Relaxed structures: IrPtGe2

Films of IrPtGe2 with (100) faces were cut to different thicknesses. Each has the bulk's composition, and bare surfaces. Indices refer to the conventional cell of the ordered crystal (Pmn21). The in-plane lattice was held at the bulk's, and all atoms relaxed.

IrPtGe2 (Pmn21), relaxed in r2SCAN (VASP):
{"group": "Pmn2_1", "cell": {"a": 3.682, "b": 5.552, "c": 6.235}, "sites": [["Ge", "2a", 0, 0.4355, 0.0849], ["Ge", "2a", 0, 0.9413, 0.4173], ["Ir", "2a", 0, 0.7479, 0.7973], ["Pt", "2a", 0, 0.2497, 0.7005]]}

IrPtGe2 (Pmn21), relaxed in PBEsol (GPAW):
{"group": "Pmn2_1", "cell": {"a": 3.672, "b": 5.528, "c": 6.187}, "sites": [["Ge", "2a", 0, 0.4334, 0.0861], ["Ge", "2a", 0, 0.9397, 0.416], ["Ir", "2a", 0, 0.7504, 0.8002], ["Pt", "2a", 0, 0.2525, 0.6977]]}

The (100) surface of IrPtGe2 (Pmn21), 3.7 Å film, relaxed in r2SCAN (VASP):
8
Lattice="5.5514 0 0 0 6.2348 0 0 0 14.8383" pbc="T T F"
Ge 2.776 0 6.105
Ge 0 3.117 6.105
Ir 1.388 1.559 7.419
Pt 4.164 1.559 7.419
Pt 1.388 4.676 7.419
Ir 4.164 4.676 7.419
Ge 0 0 8.733
Ge 2.776 3.117 8.733

The (100) surface of IrPtGe2 (Pmn21), 3.7 Å film, relaxed in PBEsol (GPAW):
8
Lattice="5.5279 0 0 0 6.1871 0 0 0 14.8383" pbc="T T F"
Ge 2.764 0 6.088
Ge 0 3.094 6.088
Ir 1.382 1.547 7.419
Pt 4.146 1.547 7.419
Pt 1.382 4.64 7.419
Ir 4.146 4.64 7.419
Ge 0 0 8.75
Ge 2.764 3.094 8.75

The (100) surface of IrPtGe2 (Pmn21), 5.5 Å film, relaxed in r2SCAN (VASP):
12
Lattice="5.5514 0 0 0 6.2348 0 0 0 16.6766" pbc="T T F"
Ge 0.301 3.536 6.502
Ge 3.068 5.798 6.519
Ir 1.358 1.361 6.564
Pt 4.126 1.763 6.589
Ge 5.398 0.567 8.338
Ge 2.505 2.551 8.338
Ir 4.194 4.507 8.338
Pt 1.418 4.868 8.338
Ir 1.358 1.361 10.112
Pt 4.126 1.763 10.088
Ge 0.301 3.536 10.175
Ge 3.068 5.798 10.157

The (100) surface of IrPtGe2 (Pmn21), 5.5 Å film, relaxed in PBEsol (GPAW):
12
Lattice="5.5279 0 0 0 6.1871 0 0 0 16.6766" pbc="T T F"
Ge 0.327 3.52 6.515
Ge 3.077 5.739 6.505
Ir 1.339 1.322 6.58
Pt 4.096 1.773 6.587
Ge 5.324 0.558 8.338
Ge 2.474 2.536 8.338
Ir 4.185 4.443 8.338
Pt 1.427 4.875 8.338
Ir 1.339 1.322 10.097
Pt 4.096 1.773 10.09
Ge 0.327 3.52 10.161
Ge 3.077 5.739 10.172

The (100) surface of IrPtGe2 (Pmn21), 7.4 Å film, relaxed in r2SCAN (VASP):
16
Lattice="5.5514 0 0 0 6.2348 0 0 0 18.515" pbc="T T F"
Ge 0.273 3.503 6.392
Ge 3.036 5.85 6.445
Ir 1.29 1.341 6.691
Pt 4.067 1.792 6.682
Ir 4.155 4.467 8.146
Pt 1.386 4.885 8.21
Ge 5.308 0.538 8.413
Ge 2.454 2.562 8.419
Ge 0.244 3.656 10.102
Ge 3.097 5.679 10.096
Pt 4.165 1.767 10.305
Ir 1.396 1.35 10.369
Ir 4.262 4.458 11.824
Pt 1.485 4.91 11.833
Ge 5.278 0.386 12.123
Ge 2.515 2.733 12.07

The (100) surface of IrPtGe2 (Pmn21), 7.4 Å film, relaxed in PBEsol (GPAW):
16
Lattice="5.5279 0 0 0 6.1871 0 0 0 18.515" pbc="T T F"
Ge 0.327 3.488 6.397
Ge 3.074 5.796 6.439
Ir 1.298 1.302 6.692
Pt 4.067 1.804 6.68
Ir 4.166 4.41 8.158
Pt 1.411 4.874 8.214
Ge 5.275 0.54 8.426
Ge 2.439 2.535 8.425
Ge 0.252 3.633 10.089
Ge 3.089 5.628 10.09
Pt 4.117 1.78 10.301
Ir 1.361 1.317 10.357
Ir 4.23 4.396 11.823
Pt 1.461 4.898 11.835
Ge 5.201 0.395 12.118
Ge 2.454 2.702 12.076
